Orthorhombic Nb5CrMn6 from first principles

This crystal was built from V5CrMn6 (Immm) by replacing V by Nb.

Method
VASP relaxed the cell in r2SCAN, with PBE PAW potentials (Cr, Mn_pv, Nb_sv), a 500 eV cutoff, Gaussian smearing of 0.1 eV. A copy was also relaxed with PBEsol (GPAW) and the machine-learned potential MACE-MPA-0.

Computing times, on virtual CPUs of a shared Intel Xeon server
Method | k-points | One run
r2SCAN (VASP) | 7×7×7 | not given
PBEsol (GPAW) | 7×7×7 | 4.8 min on 8 CPUs
MACE-MPA-0 | n/a | under 1 s on 1 CPU
One run is the wall time to compute the 12-atom cell from scratch, at fixed geometry with those k-points, plus any analysis of its bands, orbitals and charges, which differs between methods.

The properties listed below are for a state with no moment on Cr or Mn. The formation energy's elemental references include antiferromagnetic fcc Mn. The density of states is a broadened average over interpolated bands, and can be 20% or more from the value at the Fermi level itself.

Properties
Property | Method and value
Formation energy (eV/atom) | r2SCAN gives 0.127, PBEsol gives −0.083, MACE-MPA-0 gives −0.091
Volume per atom (Å³) | r2SCAN gives 13.66, PBEsol gives 13.41, MACE-MPA-0 gives 14.06
Bulk modulus (GPa) | MACE-MPA-0 gives 210
Density of states within 0.4 eV of E_F (states/eV per atom) | r2SCAN gives 0.64, PBEsol gives 0.85

It has no band gap in r2SCAN, and the states at the Fermi level are mainly Mn d and Cr d.

Stability
At 0 K, MACE-MPA-0 finds no imaginary vibration in a supercell of 48 atoms. In r2SCAN it is unstable against its elements.

Structure
data_Nb5CrMn6
_symmetry_space_group_name_H-M 'Immm'
_symmetry_Int_Tables_number 71
_cell_length_a 4.252
_cell_length_b 6.031
_cell_length_c 12.79
_cell_angle_alpha 90
_cell_angle_beta 90
_cell_angle_gamma 90
loop_
_atom_site_label
_atom_site_fract_x
_atom_site_fract_y
_atom_site_fract_z
Nb1 0 0 0
Nb2 0 0 0.3389
Nb3 0.5 0 0.1679
Cr1 0 0.5 0
Mn1 0 0.2455 0.5
Mn2 0 0.2532 0.1635